Relaxed structures: SrTiO3

In SrTiO3, every Ti atom was replaced by Zr, Sn or Hf. Each began in the structure of SrTiO3, and the atoms and the lattice relaxed within its symmetry.

SrHfO3 (R3m), unstable to distortion according to a learned potential, relaxed in PBE (doubtful):
{"group": "R3m", "cell": {"a": 5.864, "c": 7.219}, "sites": [["Hf", "3a", 0, 0, 0.4976], ["O", "9b", 0.0058, 0.5029, 0.9859], ["Sr", "3a", 0, 0, 0.0158]]}
